Hg2NI (P63/mmc)

Hg2NI was built from Hg2NBr (P63/mmc) by replacing Br by I.

We optimised the atoms and lattice with plane-wave HSE06 in our DFT code, keeping the symmetry. We then ran the hybrid DSH+SOC (our DFT code) on the result. For comparison we relaxed it with r2SCAN (our DFT code) and the machine-learned potential PET-MAD-S 1.6.

Computing times, on virtual CPUs of a shared AMD EPYC server
Method | k-points | One run
HSE06 (our DFT code) | 4×4×2 | 59 s on 4 CPUs
r2SCAN (our DFT code) | 4×4×2 | 36 s on 2 CPUs
GLLB-SC (GPAW) | 4×4×2 | not given
TASK (GPAW) | 4×4×2 | not given
DSH+SOC (our DFT code) | 2×2×1 | 2.9 min on 4 CPUs
PET-MAD-S 1.6 | n/a | under 1 s on 1 CPU
One run is the wall time to compute the 16-atom cell from scratch, at fixed geometry with those k-points, plus any analysis of its bands, orbitals and charges, which differs between methods. One run of DSH+SOC (our DFT code) leaves out the run for its permittivity.

The formation energy's elemental references include the I2 molecule. DSH is the doubly screened hybrid on PBE, with full exact exchange at short range, a share 1/ε∞ at long range, and a range that follows from the valence electrons' density. By the cell's electronic permittivity in r2SCAN, 1/ε∞ is 16.8%.

Hexagonal, P63/mmc (No. 194), with a = 6.790 Å, c = 11.406 Å
N 4f (1/3, 2/3, 0.0691)
I 2a (0, 0, 0), 2d (2/3, 1/3, 1/4)
Hg 2c (1/3, 2/3, 1/4), 6g (0, 1/2, 0)

At 0 K, PBEsol in our DFT code finds a vibration that is very soft or unstable. In HSE06 it is unstable against its elements.

Property | HSE06 | r2SCAN | DSH+SOC | PET-MAD-S 1.6
Band gap (eV) | 1.55 | 0.85 | 1.86 | n/a
Formation energy (eV/atom) | 0.216 | 0.158 | n/a | 0.155
Volume per atom (Å³) | 28.47 | 28.58 | n/a | 28.49
Bulk modulus (GPa) | n/a | n/a | n/a | 54
Harmonic-mean electron mass (m_e) | 0.218 | 0.201 | n/a | n/a
Harmonic-mean hole mass (m_e) | 0.60 | 0.60 | n/a | n/a

In HSE06 the gap is indirect.

The measured lattice constant a is 6.73 Å (Ruedorff and Brodersen, 1953), while HSE06 gives 6.790 Å. The measured lattice constant c is 11.45 Å (Ruedorff and Brodersen, 1953), while HSE06 gives 11.406 Å. The measured volume per atom is 28.07 Å³ (Ruedorff and Brodersen, 1953), while HSE06 gives 28.47 Å³.